Mo10AlSn (C2/m)

This crystal was derived from Nb5Al (Cmmm) by replacing Nb by Ta, then replacing Ta by Mo, then replacing 50% of the Al by Sn in an ordered pattern.

Method
We optimised the atoms and lattice with plane-wave r2SCAN in our DFT code, keeping the symmetry. For comparison we relaxed it with the hybrid HSE06 (our DFT code), PBEsol (our DFT code) and the hybrid HSEsol+SOC (our DFT code).

Computing times, on virtual CPUs of a shared AMD EPYC server
Method | k-points | One run
r2SCAN (our DFT code) | 6×6×5 | 79 s on 1 CPU
PBEsol (our DFT code) | 6×6×5 | 50 s on 1 CPU
SCAN+rVV10 (VASP) | 6×6×5 | not given
r2SCAN+D3(BJ)-ATM (our DFT code) | 6×6×5 | 49 s on 1 CPU
HSE06 (our DFT code) | 6×6×5 | 59 s on 8 CPUs
HSEsol+SOC (our DFT code) | 6×6×5 | 4.4 min on 16 CPUs
One run is the wall time to compute the 12-atom cell from scratch, at fixed geometry with those k-points, plus any analysis of its bands, orbitals and charges, which differs between methods.

HSE06 tends to make a metal's bands too wide and its moments too large, so a GGA is often nearer to measurement. HSEsol+SOC tends to make a metal's bands too wide and its moments too large, so a GGA is often nearer to measurement. HSEsol is HSE06's screened hybrid on PBEsol in place of PBE. The density of states is a broadened average over interpolated bands, and can be 20% or more from the value at the Fermi level itself.

Properties
Formation energy (eV/atom): r2SCAN gives 0.076, HSE06 gives 0.097, PBEsol gives 0.066
Volume per atom (Å³): r2SCAN gives 15.88, HSE06 gives 15.65, PBEsol gives 15.58, HSEsol+SOC gives 15.38
Bulk modulus (GPa): PBEsol gives 243
Density of states within 0.4 eV of E_F (states/eV per atom): r2SCAN gives 0.81, HSE06 gives 0.68, PBEsol gives 0.84, HSEsol+SOC gives 0.66
Shear modulus (GPa): PBEsol gives 81
Debye temperature from elasticity (K): PBEsol gives 385

It has no band gap in r2SCAN, and the states at the Fermi level are mainly Mo d. It has none in HSE06 or HSEsol+SOC either.

Stability
At 0 K, r2SCAN finds no imaginary vibration at the zone centre. In r2SCAN it is unstable against its elements.

Structure
The crystal is monoclinic (C2/m). Its primitive cell in POSCAR format:
Mo10AlSn
1.0
4.4456 -0.0026 3.2166
-4.4456 0.0026 3.2166
2.2266 -6.6638 0
Sn Al Mo
1 1 10
Direct
0.5 0 0
0 0.5 0
0 0 0
0.5 0.5 0
0.16 0.8317 0.344
0.6683 0.3399 0.344
0.3317 0.66 0.656
0.84 0.1683 0.656
0.3308 0.1692 0.6714
0.8329 0.6671 0.6724
0.6692 0.8308 0.3286
0.1671 0.3329 0.3276